Trigonal Ti2TaNbN4 from first principles

The starting structure is that of NbN (Fm-3m), with 1/2 of the Nb replaced by Ti and 1/4 of the Nb replaced by Ta in one ordered arrangement.

Method
Structure relaxed by r2SCAN in the program VASP. Relaxed separately: PBEsol (VASP) and the machine-learned potential PET-OMAD-S.

Computing times, on virtual CPUs of a shared Intel Xeon server
Method | k-points | One run
r2SCAN (VASP) | 15×15×15 | 3.6 min on 8 CPUs
PBEsol (VASP) | 15×15×15 | 3.4 min on 4 CPUs
LAK (VASP) | 15×15×15 | 8 min on 6 CPUs
PET-OMAD-S | n/a | under 1 s on 1 CPU
One run is the wall time to compute the 8-atom cell from scratch, at fixed geometry with those k-points, plus any analysis of its bands, orbitals and charges, which differs between methods.

A machine-learned potential finds that this structure, once disturbed, distorts and gains at least 13 meV per atom. The density of states is a broadened average over interpolated bands, and can be 20% or more from the value at the Fermi level itself. The k-mesh alone can make changes of about 3% in the density of states, so its trend here is hardly resolved.

Structure
The crystal is trigonal (R3m). Its primitive cell in POSCAR format:
Ti2TaNbN4
1.0
-1.5215 -2.6354 0
3.0431 0 0
-1.5215 0.8785 10.1128
N Ti Nb Ta
4 2 1 1
Direct
0.0034 0.0068 0.0102
0.7499 0.4998 0.2497
0.4953 0.9906 0.4858
0.2517 0.5034 0.7552
0.3758 0.7515 0.1273
0.124 0.248 0.372
0.8721 0.7441 0.6162
0.6279 0.2558 0.8837

Properties
Property | Method and value
Formation energy (eV/atom) | r2SCAN gives −1.534, PBEsol gives −1.558, PET-OMAD-S gives −1.565
Volume per atom (Å³) | r2SCAN gives 10.14, PBEsol gives 9.92, PET-OMAD-S gives 9.90
Bulk modulus (GPa) | PET-OMAD-S gives 284
Density of states at E_F (states/eV per atom) | r2SCAN gives 0.42, PBEsol gives 0.43

It has no band gap in r2SCAN, and the states at the Fermi level are mainly Ti d and Nb d.

Stability
At 0 K, PET-OMAD-S finds it unstable, with imaginary vibration in a supercell of 32 atoms (down to 196i cm⁻¹).